Relaxed structures: LaCo5

Biaxial strain was applied to LaCo5 in the (11-20) plane. Positive strain is tensile. The atoms and the rest of the lattice relaxed, so that the only stress is the imposed one.

LaCo5 (P6/mmm), -0.8% biaxial strain in the (11-20) plane, spin-polarized, relaxed in PBEsol (VASP):
{"group": "Cmmm", "cell": {"a": 4.982, "b": 8.465, "c": 3.893}, "sites": [["Co", "2c", 0, 0.5, 0.5], ["Co", "4f", 0.25, 0.25, 0.5], ["Co", "4i", 0, 0.3361, 0], ["La", "2a", 0, 0, 0]]}

LaCo5 (P6/mmm), +0.8% biaxial strain in the (11-20) plane, spin-polarized, relaxed in PBEsol (VASP):
{"group": "Cmmm", "cell": {"a": 4.872, "b": 8.602, "c": 3.956}, "sites": [["Co", "2c", 0, 0.5, 0.5], ["Co", "4f", 0.25, 0.25, 0.5], ["Co", "4i", 0, 0.3276, 0], ["La", "2a", 0, 0, 0]]}

LaCo5 (P6/mmm), +1.6% biaxial strain in the (11-20) plane, spin-polarized, relaxed in PBEsol (VASP):
{"group": "Cmmm", "cell": {"a": 4.825, "b": 8.67, "c": 3.988}, "sites": [["Co", "2c", 0, 0.5, 0.5], ["Co", "4f", 0.25, 0.25, 0.5], ["Co", "4i", 0, 0.3235, 0], ["La", "2a", 0, 0, 0]]}

LaCo5 (P6/mmm), +1.6% biaxial strain in the (11-20) plane, other dimensions held, spin-polarized, relaxed in PBEsol (VASP):
{"group": "Cmmm", "cell": {"a": 4.927, "b": 8.67, "c": 3.988}, "sites": [["Co", "2c", 0, 0.5, 0.5], ["Co", "4f", 0.25, 0.25, 0.5], ["Co", "4i", 0, 0.3251, 0], ["La", "2a", 0, 0, 0]]}
